Relaxed structures: HgZn2SSe2

In HgZn2SSe2, one Se atom in 10 (next to 2 Hg and 2 Zn) was replaced by P or I. All runs used one cell of 30 atoms, in which the atoms and the lattice relaxed.

P substituting for Se (next to 2 Hg and 2 Zn) in HgZn2SSe2 (Imm2), 1 in 10, relaxed in r2SCAN:
30
Lattice="-4.0484 -7.9343 0 8.0909 -3.9642 0 -2.0213 5.9492 8.7662" pbc="T T T"
Se 4.049 -9.903 1.627
Se 0.006 -5.987 1.612
Se 4.036 -5.911 1.612
Se -0.007 -1.995 1.627
P 4.045 -1.982 1.737
Zn -2.01 -5.954 3.006
Zn 2.021 -5.949 3.017
Zn -2.039 -1.98 3.006
Zn 2.077 -1.99 2.955
Zn 6.014 -1.974 2.955
Se 2.027 -7.937 4.44
Se -2.024 -3.967 4.432
Se 2.016 -3.961 4.44
Se -2.012 0.011 4.429
Se 2.012 -0.011 4.429
Zn -4.05 -3.969 5.842
Zn 0.002 -3.965 5.842
Zn 4.054 -3.97 5.826
Zn 0 0 5.839
Zn 4.037 0.006 5.826
S -4.017 -1.981 7.1
S -0.04 -1.98 7.102
S 4.045 -1.982 7.092
S 0.04 1.98 7.102
S 4.017 1.981 7.1
Hg 2.021 -5.949 8.626
Hg 1.996 -1.962 8.632
Hg -1.996 1.962 8.632
Hg -2.035 -2.244 8.763
Hg 2.035 2.244 8.763

P substituting for Se (next to 2 Hg and 2 Zn) in HgZn2SSe2 (Imm2), 1 in 10, relaxed in PBEsol:
30
Lattice="-4.0249 -7.8822 0 8.0431 -3.9377 0 -2.0091 5.91 8.6985" pbc="T T T"
Se 4.025 -9.84 1.612
Se 0.007 -5.95 1.59
Se 4.012 -5.87 1.59
Se -0.007 -1.98 1.612
P 4.022 -1.969 1.715
Zn 2.065 -1.976 2.928
Zn 5.978 -1.962 2.928
Zn -1.995 -5.916 2.979
Zn 2.009 -5.91 2.988
Zn -2.03 -1.966 2.979
Se 2.014 -7.886 4.405
Se -2.012 -3.941 4.401
Se 2.004 -3.934 4.405
Se -2.001 0.012 4.397
Se 2.001 -0.012 4.397
Zn -4.028 -3.943 5.801
Zn 0.003 -3.939 5.801
Zn 4.028 -3.944 5.785
Zn 0 0 5.8
Zn 4.015 0.006 5.785
S 4.022 -1.969 7.045
S -3.995 -1.968 7.054
S -0.037 -1.967 7.056
S 0.037 1.967 7.056
S 3.995 1.968 7.054
Hg 2.009 -5.91 8.559
Hg 1.988 -1.952 8.566
Hg -1.988 1.952 8.566
Hg -2.021 -2.221 8.684
Hg 2.021 2.221 8.684

I substituting for Se (next to 2 Hg and 2 Zn) in HgZn2SSe2 (Imm2), 1 in 10, relaxed in r2SCAN:
30
Lattice="-4.1132 -8.0649 0 8.2254 -4.0319 0 -2.0561 6.0484 8.8596" pbc="T T T"
I 4.113 -2.016 1.634
Se 4.153 -10.092 1.678
Se 4.108 -6.065 1.692
Se 0.005 -6.032 1.692
Se -0.041 -2.005 1.678
Zn -2.047 -6.048 3.064
Zn 2.056 -6.048 3.051
Zn -2.066 -2.017 3.064
Zn 1.847 -2.011 3.208
Zn 6.379 -2.021 3.208
Se 2.081 -8.046 4.513
Se 2.031 -4.051 4.513
Se -2.057 -4.032 4.495
Se -2.062 -0.023 4.522
Se 2.062 0.023 4.522
Zn -4.085 -4.022 5.902
Zn -0.028 -4.043 5.902
Zn 4.085 -4.007 5.898
Zn 0 0 5.893
Zn 4.14 -0.025 5.898
S -4.149 -2.002 7.136
S 0.049 -2.018 7.14
S -0.049 2.018 7.14
S 4.149 2.002 7.136
S 4.113 -2.016 7.162
Hg -2.049 -1.618 8.506
Hg 2.049 1.618 8.506
Hg 2.056 -6.048 8.761
Hg 2.079 -2.047 8.764
Hg -2.079 2.047 8.764

I substituting for Se (next to 2 Hg and 2 Zn) in HgZn2SSe2 (Imm2), 1 in 10, relaxed in PBEsol:
30
Lattice="-4.0879 -8.0186 0 8.1753 -4.009 0 -2.0437 6.0138 8.7729" pbc="T T T"
Se 4.126 -10.028 1.643
Se -0.039 -1.999 1.643
I 4.088 -2.005 1.621
Se 0.003 -6.006 1.662
Se 4.085 -6.022 1.662
Zn -2.038 -6.013 3.027
Zn 2.044 -6.014 3.012
Zn -2.05 -2.005 3.027
Zn 1.835 -1.999 3.171
Zn 6.34 -2.01 3.171
Se -2.044 -4.009 4.449
Se 2.065 -7.997 4.469
Se 2.022 -4.031 4.469
Se -2.049 -0.026 4.479
Se 2.049 0.026 4.479
Zn -4.063 -3.999 5.847
Zn -0.025 -4.02 5.847
Zn 4.063 -3.985 5.848
Zn 0 0 5.844
Zn 4.112 -0.024 5.848
S -4.125 -1.992 7.076
S 0.051 -2.008 7.079
S 4.088 -2.005 7.103
S -0.051 2.008 7.079
S 4.125 1.992 7.076
Hg -2.036 -1.662 8.435
Hg 2.036 1.662 8.435
Hg 2.044 -6.014 8.673
Hg 2.065 -2.015 8.675
Hg -2.065 2.015 8.675
